Relaxed structures: CdHg4Se2Te3

In CdHg4Se2Te3, every Cd atom was replaced by Mg, Zn or Pb. Each began in the structure of CdHg4Se2Te3, and the atoms and the lattice relaxed within its symmetry.

CdHg4Se2Te3 (C2/m), unstable to distortion according to a learned potential, relaxed in PBEsol (VASP):
{"group": "C2/m", "cell": {"a": 13.765, "b": 4.142, "c": 10.209, "beta": 118.79}, "sites": [["Cd", "2b", 0, 0.5, 0], ["Hg", "4i", 0.0947, 0, 0.3869], ["Hg", "4i", 0.1964, 0.5, 0.8145], ["Se", "4i", 0.1034, 0, 0.9099], ["Te", "2d", 0, 0.5, 0.5], ["Te", "4i", 0.1956, 0.5, 0.2897]]}

ZnHg4Se2Te3 (C2/m), held on the lattice of CdHg4Se2Te3, relaxed in PBEsol (VASP):
{"group": "C2/m", "cell": {"a": 13.765, "b": 4.142, "c": 10.209, "beta": 118.79}, "sites": [["Hg", "4i", 0.096, 0, 0.3866], ["Hg", "4i", 0.1944, 0.5, 0.8186], ["Se", "4i", 0.0992, 0, 0.9164], ["Te", "2d", 0, 0.5, 0.5], ["Te", "4i", 0.1867, 0.5, 0.2751], ["Zn", "2b", 0, 0.5, 0]]}
